Relaxed structures: IrNi2Ge

One point defect at a time was put into IrNi2Ge: Ni vacancy; Ge vacancy; H interstitial. The perfect cell has 32 atoms. Its lattice was held, and the atoms relaxed.

IrNi2Ge (P4/mmm), relaxed in r2SCAN:
{"group": "P4/mmm", "cell": {"a": 3.626, "c": 3.722}, "sites": [["Ge", "1c", 0.5, 0.5, 0], ["Ir", "1a", 0, 0, 0], ["Ni", "2e", 0, 0.5, 0.5]]}

IrNi2Ge (P4/mmm), relaxed in PBEsol:
{"group": "P4/mmm", "cell": {"a": 3.619, "c": 3.704}, "sites": [["Ge", "1c", 0.5, 0.5, 0], ["Ir", "1a", 0, 0, 0], ["Ni", "2e", 0, 0.5, 0.5]]}

A neutral Ni vacancy in IrNi2Ge (P4/mmm), 32-atom cell, relaxed in r2SCAN:
{"group": "Fmmm", "cell": {"a": 7.444, "b": 14.502, "c": 14.502}, "sites": [["Ge", "16k", 0.25, 0.1263, 0.25], ["Ge", "16o", 0.2435, 0.1224, 0.5], ["Ir", "16j", 0.25, 0.25, 0.1246], ["Ir", "16n", 0.2489, 0, 0.3745], ["Ni", "4a", 0, 0, 0], ["Ni", "8c", 0, 0.25, 0.25], ["Ni", "8h", 0, 0.2489, 0.5], ["Ni", "8i", 0, 0, 0.2499], ["Ni", "16m", 0, 0.1241, 0.3762], ["Ni", "16m", 0, 0.1254, 0.1228]]}

A neutral Ni vacancy in IrNi2Ge (P4/mmm), 32-atom cell, relaxed in PBEsol:
{"group": "Fmmm", "cell": {"a": 7.408, "b": 14.474, "c": 14.474}, "sites": [["Ge", "16k", 0.25, 0.1262, 0.25], ["Ge", "16o", 0.2426, 0.1224, 0], ["Ir", "16j", 0.25, 0.25, 0.1245], ["Ir", "16n", 0.2481, 0, 0.1252], ["Ni", "4b", 0, 0, 0.5], ["Ni", "8c", 0, 0.25, 0.25], ["Ni", "8h", 0, 0.2492, 0], ["Ni", "8i", 0, 0, 0.2503], ["Ni", "16m", 0, 0.1246, 0.1246], ["Ni", "16m", 0, 0.1252, 0.377]]}

A neutral Ge vacancy in IrNi2Ge (P4/mmm), 32-atom cell, spin-polarized, relaxed in r2SCAN:
{"group": "I4/mmm", "cell": {"a": 10.255, "c": 7.444}, "sites": [["Ge", "2b", 0, 0, 0.5], ["Ge", "4c", 0, 0.5, 0], ["Ge", "8h", 0.248, 0.248, 0], ["Ir", "8i", 0, 0.2482, 0], ["Ir", "8j", 0, 0.2509, 0.5], ["Ni", "16k", 0.1261, 0.3739, 0.25], ["Ni", "16m", 0.1227, 0.1227, 0.2465]]}

A neutral Ge vacancy in IrNi2Ge (P4/mmm), 32-atom cell, spin-polarized, relaxed in PBEsol:
{"group": "I4/mmm", "cell": {"a": 10.235, "c": 7.408}, "sites": [["Ge", "2b", 0, 0, 0.5], ["Ge", "4c", 0, 0.5, 0], ["Ge", "8h", 0.2485, 0.2485, 0], ["Ir", "8i", 0, 0.2472, 0], ["Ir", "8j", 0, 0.251, 0.5], ["Ni", "16k", 0.1266, 0.3734, 0.25], ["Ni", "16m", 0.1222, 0.1222, 0.2467]]}

A neutral H interstitial in IrNi2Ge (P4/mmm), 32-atom cell, relaxed in r2SCAN:
{"group": "I4/mmm", "cell": {"a": 10.255, "c": 7.444}, "sites": [["Ge", "16n", 0, 0.2512, 0.2519], ["H", "2a", 0, 0, 0], ["Ir", "4d", 0, 0.5, 0.25], ["Ir", "4e", 0, 0, 0.2531], ["Ir", "8f", 0.25, 0.25, 0.25], ["Ni", "8h", 0.1254, 0.1254, 0.5], ["Ni", "8h", 0.1275, 0.1275, 0], ["Ni", "16l", 0.1247, 0.3752, 0.5]]}

A neutral H interstitial in IrNi2Ge (P4/mmm), 32-atom cell, relaxed in PBEsol:
{"group": "I4/m", "cell": {"a": 10.235, "c": 7.408}, "sites": [["Ge", "16i", 0, 0.7489, 0.2481], ["H", "2b", 0, 0, 0.5], ["Ir", "4d", 0, 0.5, 0.25], ["Ir", "4e", 0, 0, 0.2463], ["Ir", "8f", 0.25, 0.25, 0.25], ["Ni", "8h", 0.1247, 0.3752, 0.5], ["Ni", "8h", 0.1247, 0.6248, 0.5], ["Ni", "8h", 0.1255, 0.8744, 0], ["Ni", "8h", 0.1272, 0.1274, 0.5]]}
